Relaxed structures: ScAlN2

Films of ScAlN2 with (10-10) faces were cut to different thicknesses. Each has the bulk's composition, and bare surfaces. Indices refer to the conventional cell of the ordered crystal (R-3m). On the cubic axes of the simpler crystal in which Al and Sc aren't told apart, (10-10) is of the type {211}. The in-plane lattice was held at the bulk's, and all atoms relaxed.

The (10-10) surface of ScAlN2 (R-3m), 3.5 Å film, relaxed in PBEsol (Quantum ESPRESSO):
16
Lattice="14.6759 0 0 0 3.0297 0 0 0 15.6268" pbc="T T F"
N 12.651 0 6.66
Sc 4.354 1.515 6.682
N 5.672 0 6.871
N 2.038 1.515 6.851
Al 11.556 1.515 6.916
Sc 14.565 1.515 6.95
N 9.668 1.515 7.267
Al 7.754 1.515 7.668
Al 2.03 0 7.959
N 0.116 0 8.359
Sc 9.895 0 8.677
Al 12.904 0 8.711
N 7.745 0 8.776
N 4.112 1.515 8.756
Sc 5.43 0 8.945
N 11.809 1.515 8.967

The (10-10) surface of ScAlN2 (R-3m), 4.4 Å film, relaxed in PBEsol (Quantum ESPRESSO):
20
Lattice="14.6759 0 0 0 3.0297 0 0 0 16.5023" pbc="T T F"
Sc 9.016 0 6.332
N 7.638 1.515 6.28
Sc 5.563 1.515 6.432
N 10.639 1.515 6.732
Al 12.41 1.515 6.849
N 3.603 1.515 7.027
N 13.481 0 7.258
N 5.904 0 7.938
Al 3.943 0 8.058
Sc 0 1.515 8.251
Al 7.338 1.515 8.251
Al 10.733 0 8.444
N 8.772 0 8.564
N 1.195 0 9.245
N 11.073 1.515 9.475
Al 2.266 1.515 9.653
N 4.037 1.515 9.77
Sc 9.113 1.515 10.071
Sc 5.66 0 10.17
N 7.038 1.515 10.223

The (10-10) surface of ScAlN2 (R-3m), 5.3 Å film, relaxed in PBEsol (Quantum ESPRESSO):
24
Lattice="14.6759 0 0 0 3.0297 0 0 0 17.3779" pbc="T T F"
N 12.575 0 5.777
Al 11.639 1.515 5.905
N 1.121 0 6.195
Sc 14.56 1.515 6.285
Al 2.897 0 6.474
N 3.861 1.515 6.675
Sc 8.947 0 7.548
N 7.654 1.515 7.483
N 10.752 1.515 7.546
Sc 5.512 1.515 7.801
Al 12.178 0 7.931
N 13.565 1.515 8.182
N 6.003 0 9.196
Al 7.39 1.515 9.446
Sc 14.056 0 9.577
N 8.816 0 9.832
Sc 10.62 1.515 9.83
N 11.914 0 9.895
N 1.031 0 10.702
Al 1.995 1.515 10.904
Sc 5.008 0 11.093
N 3.771 1.515 11.183
Al 7.929 0 11.473
N 6.993 1.515 11.6
